Relaxed structures: AgAlTiSe4

In AgAlTiSe4, every Ag atom was replaced by Li, Na, Cu or Au. Each began in the structure of AgAlTiSe4, and the atoms and the lattice relaxed within its symmetry.

AgAlTiSe4 (I-4), relaxed in LDA (GPAW):
{"group": "I-4", "cell": {"a": 5.573, "c": 10.796}, "sites": [["Ag", "2a", 0, 0, 0], ["Al", "2d", 0, 0.5, 0.75], ["Se", "8g", 0.2254, 0.754, 0.3626], ["Ti", "2b", 0, 0, 0.5]]}

AgAlTiSe4 (I-4), relaxed in SCAN (VASP):
{"group": "I-4", "cell": {"a": 5.837, "c": 10.752}, "sites": [["Ag", "2a", 0, 0, 0], ["Al", "2d", 0, 0.5, 0.75], ["Se", "8g", 0.2299, 0.2364, 0.6339], ["Ti", "2b", 0, 0, 0.5]]}

AgAlTiSe4 (I-4), relaxed in optB88-vdW (SIESTA):
{"group": "I-4", "cell": {"a": 5.857, "c": 10.856}, "sites": [["Ag", "2a", 0, 0, 0], ["Al", "2d", 0, 0.5, 0.75], ["Se", "8g", 0.2268, 0.7651, 0.3631], ["Ti", "2b", 0, 0, 0.5]]}

LiAlTiSe4 (I-4), relaxed in PBEsol (VASP):
{"group": "I-4", "cell": {"a": 5.787, "c": 10.516}, "sites": [["Al", "2d", 0, 0.5, 0.75], ["Li", "2a", 0, 0, 0], ["Se", "8g", 0.2375, 0.7618, 0.3687], ["Ti", "2b", 0, 0, 0.5]]}

LiAlTiSe4 (I-4), relaxed in r2SCAN (VASP):
{"group": "I-4", "cell": {"a": 5.867, "c": 10.616}, "sites": [["Al", "2d", 0, 0.5, 0.75], ["Li", "2a", 0, 0, 0], ["Se", "8g", 0.2303, 0.2437, 0.6292], ["Ti", "2b", 0, 0, 0.5]]}

LiAlTiSe4 (I-4), relaxed in SCAN (VASP):
{"group": "I-4", "cell": {"a": 5.855, "c": 10.584}, "sites": [["Al", "2d", 0, 0.5, 0.75], ["Li", "2a", 0, 0, 0], ["Se", "8g", 0.2313, 0.2434, 0.6294], ["Ti", "2b", 0, 0, 0.5]]}

LiAlTiSe4 (I-4), relaxed in optB88-vdW (SIESTA):
{"group": "I-4", "cell": {"a": 5.826, "c": 10.709}, "sites": [["Al", "2d", 0, 0.5, 0.75], ["Li", "2a", 0, 0, 0], ["Se", "8g", 0.2363, 0.7595, 0.3689], ["Ti", "2b", 0, 0, 0.5]]}

NaAlTiSe4 (I-4), relaxed in PBEsol (VASP):
{"group": "I-4", "cell": {"a": 6.385, "c": 9.697}, "sites": [["Al", "2d", 0, 0.5, 0.75], ["Na", "2a", 0, 0, 0], ["Se", "8g", 0.2032, 0.2331, 0.6382], ["Ti", "2b", 0, 0, 0.5]]}

NaAlTiSe4 (I-4), relaxed in r2SCAN (VASP):
{"group": "I-4", "cell": {"a": 6.399, "c": 9.962}, "sites": [["Al", "2d", 0, 0.5, 0.75], ["Na", "2a", 0, 0, 0], ["Se", "8g", 0.1984, 0.239, 0.6345], ["Ti", "2b", 0, 0, 0.5]]}

NaAlTiSe4 (I-4), relaxed in SCAN (VASP):
{"group": "I-4", "cell": {"a": 6.371, "c": 9.927}, "sites": [["Al", "2d", 0, 0.5, 0.75], ["Na", "2a", 0, 0, 0], ["Se", "8g", 0.2005, 0.2383, 0.635], ["Ti", "2b", 0, 0, 0.5]]}

NaAlTiSe4 (I-4), relaxed in optB88-vdW (SIESTA):
{"group": "I-4", "cell": {"a": 6.381, "c": 9.812}, "sites": [["Al", "2d", 0, 0.5, 0.75], ["Na", "2a", 0, 0, 0], ["Se", "8g", 0.2105, 0.2301, 0.639], ["Ti", "2b", 0, 0, 0.5]]}

CuAlTiSe4 (I-4), relaxed in PBEsol (VASP):
{"group": "I-4", "cell": {"a": 5.493, "c": 10.822}, "sites": [["Al", "2d", 0, 0.5, 0.75], ["Cu", "2a", 0, 0, 0], ["Se", "8g", 0.239, 0.2604, 0.1302], ["Ti", "2b", 0, 0, 0.5]]}

CuAlTiSe4 (I-4), relaxed in r2SCAN (VASP):
{"group": "I-4", "cell": {"a": 5.589, "c": 10.882}, "sites": [["Al", "2d", 0, 0.5, 0.75], ["Cu", "2a", 0, 0, 0], ["Se", "8g", 0.2464, 0.7483, 0.3717], ["Ti", "2b", 0, 0, 0.5]]}

CuAlTiSe4 (I-4), relaxed in SCAN (VASP):
{"group": "I-4", "cell": {"a": 5.572, "c": 10.867}, "sites": [["Al", "2d", 0, 0.5, 0.75], ["Cu", "2a", 0, 0, 0], ["Se", "8g", 0.2462, 0.7471, 0.3717], ["Ti", "2b", 0, 0, 0.5]]}

CuAlTiSe4 (I-4), relaxed in optB88-vdW (SIESTA):
{"group": "I-4", "cell": {"a": 5.602, "c": 11.01}, "sites": [["Al", "2d", 0, 0.5, 0.75], ["Cu", "2a", 0, 0, 0], ["Se", "8g", 0.2365, 0.7439, 0.3689], ["Ti", "2b", 0, 0, 0.5]]}

AuAlTiSe4 (I-4), relaxed in PBEsol (VASP):
{"group": "I-4", "cell": {"a": 5.562, "c": 11.061}, "sites": [["Al", "2d", 0, 0.5, 0.75], ["Au", "2a", 0, 0, 0], ["Se", "8g", 0.2256, 0.7515, 0.3625], ["Ti", "2b", 0, 0, 0.5]]}

AuAlTiSe4 (I-4), relaxed in r2SCAN (VASP):
{"group": "I-4", "cell": {"a": 5.726, "c": 10.987}, "sites": [["Al", "2d", 0, 0.5, 0.75], ["Au", "2a", 0, 0, 0], ["Se", "8g", 0.2347, 0.7635, 0.3654], ["Ti", "2b", 0, 0, 0.5]]}

AuAlTiSe4 (I-4), relaxed in LDA (GPAW):
{"group": "I-4", "cell": {"a": 5.456, "c": 11.043}, "sites": [["Al", "2d", 0, 0.5, 0.75], ["Au", "2a", 0, 0, 0], ["Se", "8g", 0.221, 0.7479, 0.3609], ["Ti", "2b", 0, 0, 0.5]]}

AuAlTiSe4 (I-4), relaxed in SCAN (VASP):
{"group": "I-4", "cell": {"a": 5.645, "c": 11.054}, "sites": [["Al", "2d", 0, 0.5, 0.75], ["Au", "2a", 0, 0, 0], ["Se", "8g", 0.2339, 0.7583, 0.3652], ["Ti", "2b", 0, 0, 0.5]]}

AuAlTiSe4 (I-4), relaxed in optB88-vdW (SIESTA):
{"group": "I-4", "cell": {"a": 5.732, "c": 11.122}, "sites": [["Al", "2d", 0, 0.5, 0.75], ["Au", "2a", 0, 0, 0], ["Se", "8g", 0.223, 0.759, 0.3616], ["Ti", "2b", 0, 0, 0.5]]}

AuAlTiSe4 (I-4), held on the lattice of AgAlTiSe4, relaxed in HSE06 (VASP):
{"group": "I-4", "cell": {"a": 5.91, "c": 10.707}, "sites": [["Al", "2d", 0, 0.5, 0.75], ["Au", "2a", 0, 0, 0], ["Se", "8g", 0.2262, 0.2406, 0.6311], ["Ti", "2b", 0, 0, 0.5]]}

AuAlTiSe4 (I-4), held on the lattice of AgAlTiSe4, relaxed in PBEsol (VASP):
{"group": "I-4", "cell": {"a": 5.709, "c": 10.801}, "sites": [["Al", "2d", 0, 0.5, 0.75], ["Au", "2a", 0, 0, 0], ["Se", "8g", 0.2314, 0.7574, 0.3645], ["Ti", "2b", 0, 0, 0.5]]}

AuAlTiSe4 (I-4), held on the lattice of AgAlTiSe4, relaxed in r2SCAN (VASP):
{"group": "I-4", "cell": {"a": 5.876, "c": 10.747}, "sites": [["Al", "2d", 0, 0.5, 0.75], ["Au", "2a", 0, 0, 0], ["Se", "8g", 0.2305, 0.2401, 0.6323], ["Ti", "2b", 0, 0, 0.5]]}

AuAlTiSe4 (I-4), held on the lattice of AgAlTiSe4, relaxed in SCAN (VASP):
{"group": "I-4", "cell": {"a": 5.837, "c": 10.751}, "sites": [["Al", "2d", 0, 0.5, 0.75], ["Au", "2a", 0, 0, 0], ["Se", "8g", 0.2339, 0.2408, 0.632], ["Ti", "2b", 0, 0, 0.5]]}

AuAlTiSe4 (I-4), held on the lattice of AgAlTiSe4, relaxed in optB88-vdW (SIESTA):
{"group": "I-4", "cell": {"a": 5.857, "c": 10.856}, "sites": [["Al", "2d", 0, 0.5, 0.75], ["Au", "2a", 0, 0, 0], ["Se", "8g", 0.2264, 0.7631, 0.3625], ["Ti", "2b", 0, 0, 0.5]]}
